Relaxed structures: Na2TaNbO6

Biaxial strain was applied to Na2TaNbO6 in the (001) plane. Positive strain is tensile. The atoms and the rest of the lattice relaxed, so that the only stress is the imposed one.

Na2TaNbO6 (P4/mmm), -1% biaxial strain in the (001) plane, relaxed in PBE (GPAW):
{"group": "P4/mmm", "cell": {"a": 3.936, "c": 7.977}, "sites": [["Na", "2g", 0, 0, 0.253], ["Nb", "1d", 0.5, 0.5, 0.5], ["O", "2e", 0, 0.5, 0.5], ["O", "2f", 0, 0.5, 0], ["O", "2h", 0.5, 0.5, 0.2508], ["Ta", "1c", 0.5, 0.5, 0]]}

Na2TaNbO6 (P4/mmm), -2% biaxial strain in the (001) plane, relaxed in PBE (GPAW):
{"group": "P4/mmm", "cell": {"a": 3.896, "c": 8.006}, "sites": [["Na", "2g", 0, 0, 0.2528], ["Nb", "1d", 0.5, 0.5, 0.5], ["O", "2e", 0, 0.5, 0.5], ["O", "2f", 0, 0.5, 0], ["O", "2h", 0.5, 0.5, 0.2508], ["Ta", "1c", 0.5, 0.5, 0]]}

Na2TaNbO6 (P4/mmm), -3% biaxial strain in the (001) plane, relaxed in PBE (GPAW):
{"group": "P4/mmm", "cell": {"a": 3.856, "c": 8.037}, "sites": [["Na", "2g", 0, 0, 0.2526], ["Nb", "1d", 0.5, 0.5, 0.5], ["O", "2e", 0, 0.5, 0.5], ["O", "2f", 0, 0.5, 0], ["O", "2h", 0.5, 0.5, 0.2507], ["Ta", "1c", 0.5, 0.5, 0]]}

Na2TaNbO6 (P4/mmm), -3% biaxial strain in the (001) plane, other dimensions held, relaxed in PBE (GPAW):
{"group": "P4/mmm", "cell": {"a": 3.856, "c": 7.95}, "sites": [["Na", "2g", 0, 0, 0.2527], ["Nb", "1d", 0.5, 0.5, 0.5], ["O", "2e", 0, 0.5, 0.5], ["O", "2f", 0, 0.5, 0], ["O", "2h", 0.5, 0.5, 0.2508], ["Ta", "1c", 0.5, 0.5, 0]]}
